Relaxed structures: Pb3SnO6

Hydrostatic pressure was applied to Pb3SnO6. The atoms and the lattice relaxed at each pressure.

Pb3SnO6 (R-3), relaxed in WC (GPAW):
{"group": "R-3", "cell": {"a": 5.924, "c": 14.143}, "sites": [["O", "18f", 0.0259, 0.4387, 0.2564], ["Pb", "3a", 0, 0, 0], ["Pb", "6c", 0, 0, 0.266], ["Sn", "3b", 0, 0, 0.5]]}

Pb3SnO6 (R-3), relaxed in PBEsol0 (our DFT code):
{"group": "R-3", "cell": {"a": 5.854, "c": 14.041}, "sites": [["O", "18f", 0.0232, 0.4437, 0.2559], ["Pb", "3a", 0, 0, 0], ["Pb", "6c", 0, 0, 0.2663], ["Sn", "3b", 0, 0, 0.5]]}

Pb3SnO6 (R-3), at 1.5 GPa, relaxed in HSE06 (our DFT code):
{"group": "R-3", "cell": {"a": 5.884, "c": 14.121}, "sites": [["O", "18f", 0.022, 0.4423, 0.2553], ["Pb", "3a", 0, 0, 0], ["Pb", "6c", 0, 0, 0.2652], ["Sn", "3b", 0, 0, 0.5]]}

Pb3SnO6 (R-3), at 1.5 GPa, relaxed in PBEsol (our DFT code):
{"group": "R-3", "cell": {"a": 5.914, "c": 14.083}, "sites": [["O", "18f", 0.0248, 0.437, 0.2559], ["Pb", "3a", 0, 0, 0], ["Pb", "6c", 0, 0, 0.2646], ["Sn", "3b", 0, 0, 0.5]]}

Pb3SnO6 (R-3), at 1.5 GPa, relaxed in r2SCAN (our DFT code):
{"group": "R-3", "cell": {"a": 5.908, "c": 14.118}, "sites": [["O", "18f", 0.0231, 0.4401, 0.2551], ["Pb", "3a", 0, 0, 0], ["Pb", "6c", 0, 0, 0.2638], ["Sn", "3b", 0, 0, 0.5]]}

Pb3SnO6 (R-3), at 1.5 GPa, relaxed in WC (GPAW):
{"group": "R-3", "cell": {"a": 5.903, "c": 14.057}, "sites": [["O", "18f", 0.0246, 0.4374, 0.2559], ["Pb", "3a", 0, 0, 0], ["Pb", "6c", 0, 0, 0.2643], ["Sn", "3b", 0, 0, 0.5]]}

Pb3SnO6 (R-3), at 1.5 GPa, relaxed in PBEsol0 (our DFT code):
{"group": "R-3", "cell": {"a": 5.835, "c": 13.969}, "sites": [["O", "18f", 0.0221, 0.4421, 0.2555], ["Pb", "3a", 0, 0, 0], ["Pb", "6c", 0, 0, 0.2646], ["Sn", "3b", 0, 0, 0.5]]}

Pb3SnO6 (R-3), at 1.5 GPa, relaxed in LDA (CP2K):
{"group": "R-3", "cell": {"a": 5.83, "c": 13.888}, "sites": [["O", "18f", 0.0251, 0.4375, 0.257], ["Pb", "3a", 0, 0, 0], ["Pb", "6c", 0, 0, 0.2647], ["Sn", "3b", 0, 0, 0.5]]}

Pb3SnO6 (R-3), at 3 GPa, relaxed in HSE06 (our DFT code):
{"group": "R-3", "cell": {"a": 5.865, "c": 14.048}, "sites": [["O", "18f", 0.0206, 0.4404, 0.2546], ["Pb", "3a", 0, 0, 0], ["Pb", "6c", 0, 0, 0.2633], ["Sn", "3b", 0, 0, 0.5]]}

Pb3SnO6 (R-3), at 3 GPa, relaxed in PBEsol (our DFT code):
{"group": "R-3", "cell": {"a": 5.894, "c": 14.0}, "sites": [["O", "18f", 0.0235, 0.4356, 0.2554], ["Pb", "3a", 0, 0, 0], ["Pb", "6c", 0, 0, 0.2629], ["Sn", "3b", 0, 0, 0.5]]}

Pb3SnO6 (R-3), at 3 GPa, relaxed in r2SCAN (our DFT code):
{"group": "R-3", "cell": {"a": 5.888, "c": 14.048}, "sites": [["O", "18f", 0.0216, 0.4385, 0.2544], ["Pb", "3a", 0, 0, 0], ["Pb", "6c", 0, 0, 0.2621], ["Sn", "3b", 0, 0, 0.5]]}

Pb3SnO6 (R-3), at 3 GPa, relaxed in WC (GPAW):
{"group": "R-3", "cell": {"a": 5.884, "c": 13.978}, "sites": [["O", "18f", 0.0232, 0.4359, 0.2553], ["Pb", "3a", 0, 0, 0], ["Pb", "6c", 0, 0, 0.2626], ["Sn", "3b", 0, 0, 0.5]]}

Pb3SnO6 (R-3), at 3 GPa, relaxed in PBEsol0 (our DFT code):
{"group": "R-3", "cell": {"a": 5.818, "c": 13.905}, "sites": [["O", "18f", 0.0211, 0.4408, 0.255], ["Pb", "3a", 0, 0, 0], ["Pb", "6c", 0, 0, 0.2631], ["Sn", "3b", 0, 0, 0.5]]}

Pb3SnO6 (R-3), at 3 GPa, relaxed in LDA (CP2K):
{"group": "R-3", "cell": {"a": 5.81, "c": 13.815}, "sites": [["O", "18f", 0.0238, 0.4362, 0.2565], ["Pb", "3a", 0, 0, 0], ["Pb", "6c", 0, 0, 0.2632], ["Sn", "3b", 0, 0, 0.5]]}

Pb3SnO6 (R-3), at 6 GPa, relaxed in HSE06 (our DFT code):
{"group": "R-3", "cell": {"a": 5.83, "c": 13.927}, "sites": [["O", "18f", 0.0184, 0.438, 0.2537], ["Pb", "3a", 0, 0, 0], ["Pb", "6c", 0, 0, 0.2605], ["Sn", "3b", 0, 0, 0.5]]}

Pb3SnO6 (R-3), at 6 GPa, relaxed in PBEsol (our DFT code):
{"group": "R-3", "cell": {"a": 5.859, "c": 13.859}, "sites": [["O", "18f", 0.0212, 0.4336, 0.2545], ["Pb", "3a", 0, 0, 0], ["Pb", "6c", 0, 0, 0.2601], ["Sn", "3b", 0, 0, 0.5]]}

Pb3SnO6 (R-3), at 6 GPa, relaxed in r2SCAN (our DFT code):
{"group": "R-3", "cell": {"a": 5.852, "c": 13.927}, "sites": [["O", "18f", 0.0195, 0.4364, 0.2536], ["Pb", "3a", 0, 0, 0], ["Pb", "6c", 0, 0, 0.2595], ["Sn", "3b", 0, 0, 0.5]]}

Pb3SnO6 (R-3), at 6 GPa, relaxed in WC (GPAW):
{"group": "R-3", "cell": {"a": 5.848, "c": 13.84}, "sites": [["O", "18f", 0.0209, 0.4337, 0.2544], ["Pb", "3a", 0, 0, 0], ["Pb", "6c", 0, 0, 0.2598], ["Sn", "3b", 0, 0, 0.5]]}

Pb3SnO6 (R-3), at 6 GPa, relaxed in PBEsol0 (our DFT code):
{"group": "R-3", "cell": {"a": 5.788, "c": 13.791}, "sites": [["O", "18f", 0.0192, 0.4384, 0.2542], ["Pb", "3a", 0, 0, 0], ["Pb", "6c", 0, 0, 0.2606], ["Sn", "3b", 0, 0, 0.5]]}

Pb3SnO6 (R-3), at 6 GPa, relaxed in LDA (CP2K):
{"group": "R-3", "cell": {"a": 5.774, "c": 13.685}, "sites": [["O", "18f", 0.0214, 0.4342, 0.2555], ["Pb", "3a", 0, 0, 0], ["Pb", "6c", 0, 0, 0.2606], ["Sn", "3b", 0, 0, 0.5]]}
